Relaxed structures: Ti2ZnN

Films of Ti2ZnN with (001) faces were cut to different thicknesses. Each has the bulk's composition, and bare surfaces. Indices refer to the conventional cell of the ordered crystal (Cmcm). The in-plane lattice was held at the bulk's, and all atoms relaxed.

Ti2ZnN (Cmcm), relaxed in LDA (SIESTA):
{"group": "Cmcm", "cell": {"a": 2.943, "b": 15.909, "c": 4.103}, "sites": [["N", "4c", 0, 0.3011, 0.25], ["Ti", "4c", 0, 0.1103, 0.75], ["Ti", "4c", 0, 0.2885, 0.75], ["Zn", "4c", 0, 0.4588, 0.75]]}

The (001) surface of Ti2ZnN (Cmcm), 4.1 Å film, relaxed in r2SCAN (VASP):
8
Lattice="8.2629 0.0027 0 -0.5446 2.9473 0 0 0 15.0653" pbc="T T F"
N 4.827 0.892 6.404
Zn 0.295 1.578 6.363
Ti 3.18 2.111 6.537
Ti 5.89 2.612 6.785
Ti 1.828 0.338 8.281
Ti 4.538 0.839 8.528
Zn 7.424 1.372 8.702
N 2.891 2.058 8.661

The (001) surface of Ti2ZnN (Cmcm), 4.1 Å film, relaxed in PBEsol (Quantum ESPRESSO):
8
Lattice="8.1718 -0.0004 0 -0.5397 2.9208 0 0 0 15.0653" pbc="T T F"
N 4.793 0.886 6.423
Zn 0.32 1.569 6.352
Ti 3.167 2.095 6.537
Ti 5.844 2.59 6.796
Ti 1.789 0.33 8.27
Ti 4.465 0.825 8.528
N 2.839 2.035 8.643
Zn 7.312 1.351 8.713

The (001) surface of Ti2ZnN (Cmcm), 4.1 Å film, relaxed in LDA (SIESTA):
8
Lattice="8.0894 -0.0021 0 -0.5348 2.8946 0 0 0 15.0653" pbc="T T F"
N 4.745 0.877 6.421
Zn 0.321 1.556 6.389
Ti 3.125 2.074 6.545
Ti 5.796 2.567 6.784
Ti 1.759 0.325 8.281
Ti 4.43 0.818 8.52
N 2.809 2.016 8.644
Zn 7.233 1.336 8.676

The (001) surface of Ti2ZnN (Cmcm), 6.2 Å film, relaxed in r2SCAN (VASP):
12
Lattice="8.2629 0.0027 0 -0.5446 2.9473 0 0 0 17.1307" pbc="T T F"
N 4.796 0.886 6.388
Zn 0.353 1.589 6.403
Ti 3.156 2.107 6.57
Ti 5.891 2.612 6.661
Ti 1.771 0.327 8.565
Ti 4.636 0.856 8.565
Zn 7.385 1.364 8.565
N 2.925 2.064 8.565
Ti 5.891 2.612 10.47
Ti 3.156 2.107 10.561
N 4.796 0.886 10.743
Zn 0.353 1.589 10.728

The (001) surface of Ti2ZnN (Cmcm), 6.2 Å film, relaxed in PBEsol (Quantum ESPRESSO):
12
Lattice="8.1718 -0.0004 0 -0.5397 2.9208 0 0 0 17.1307" pbc="T T F"
N 4.751 0.878 6.405
Zn 0.366 1.578 6.409
Ti 3.129 2.088 6.578
Ti 5.83 2.587 6.671
Ti 1.732 0.32 8.565
Ti 4.559 0.842 8.565
Zn 7.282 1.346 8.565
N 2.876 2.042 8.565
Ti 5.83 2.587 10.46
Ti 3.129 2.088 10.553
N 4.751 0.878 10.726
Zn 0.366 1.578 10.721

The (001) surface of Ti2ZnN (Cmcm), 6.2 Å film, relaxed in LDA (SIESTA):
12
Lattice="8.0894 -0.0021 0 -0.5348 2.8946 0 0 0 17.1307" pbc="T T F"
N 4.708 0.87 6.414
Zn 0.363 1.564 6.443
Ti 3.09 2.068 6.589
Ti 5.786 2.566 6.689
Ti 1.697 0.313 8.565
Ti 4.52 0.835 8.565
Zn 7.203 1.331 8.565
N 2.838 2.021 8.565
Ti 5.786 2.566 10.442
Ti 3.09 2.068 10.542
N 4.708 0.87 10.717
Zn 0.363 1.564 10.688

The (001) surface of Ti2ZnN (Cmcm), 8.3 Å film, relaxed in r2SCAN (VASP):
16
Lattice="8.2629 0.0027 0 -0.5446 2.9473 0 0 0 19.196" pbc="T T F"
N 4.741 0.876 6.377
Zn 0.297 1.579 6.399
Ti 3.106 2.098 6.553
Ti 5.828 2.601 6.662
Ti 1.753 0.324 8.494
Ti 4.609 0.851 8.581
Zn 7.321 1.353 8.581
N 2.901 2.06 8.572
N 4.817 0.89 10.624
Zn 0.397 1.597 10.615
Ti 3.11 2.099 10.615
Ti 5.965 2.626 10.702
Ti 1.89 0.349 12.534
Ti 4.612 0.852 12.643
Zn 7.422 1.371 12.797
N 2.977 2.074 12.819

The (001) surface of Ti2ZnN (Cmcm), 8.3 Å film, relaxed in PBEsol (Quantum ESPRESSO):
16
Lattice="8.1718 -0.0004 0 -0.5397 2.9208 0 0 0 19.196" pbc="T T F"
N 4.708 0.87 6.397
Zn 0.323 1.57 6.418
Ti 3.092 2.082 6.564
Ti 5.779 2.578 6.673
Ti 1.734 0.32 8.519
Ti 4.542 0.839 8.583
Zn 7.235 1.337 8.581
N 2.861 2.039 8.575
N 4.771 0.882 10.621
Zn 0.397 1.584 10.615
Ti 3.09 2.081 10.613
Ti 5.898 2.6 10.677
Ti 1.853 0.342 12.524
Ti 4.54 0.839 12.633
Zn 7.309 1.351 12.779
N 2.924 2.05 12.799

The (001) surface of Ti2ZnN (Cmcm), 8.3 Å film, relaxed in LDA (SIESTA):
16
Lattice="8.0894 -0.0021 0 -0.5348 2.8946 0 0 0 19.196" pbc="T T F"
N 4.677 0.864 6.416
Zn 0.33 1.558 6.458
Ti 3.064 2.063 6.582
Ti 5.75 2.559 6.697
Ti 1.701 0.314 8.541
Ti 4.508 0.833 8.589
Zn 7.164 1.324 8.592
N 2.828 2.019 8.578
N 4.726 0.873 10.618
Zn 0.39 1.569 10.604
Ti 3.047 2.06 10.607
Ti 5.853 2.578 10.655
Ti 1.805 0.333 12.499
Ti 4.49 0.83 12.614
Zn 7.224 1.335 12.738
N 2.877 2.028 12.78
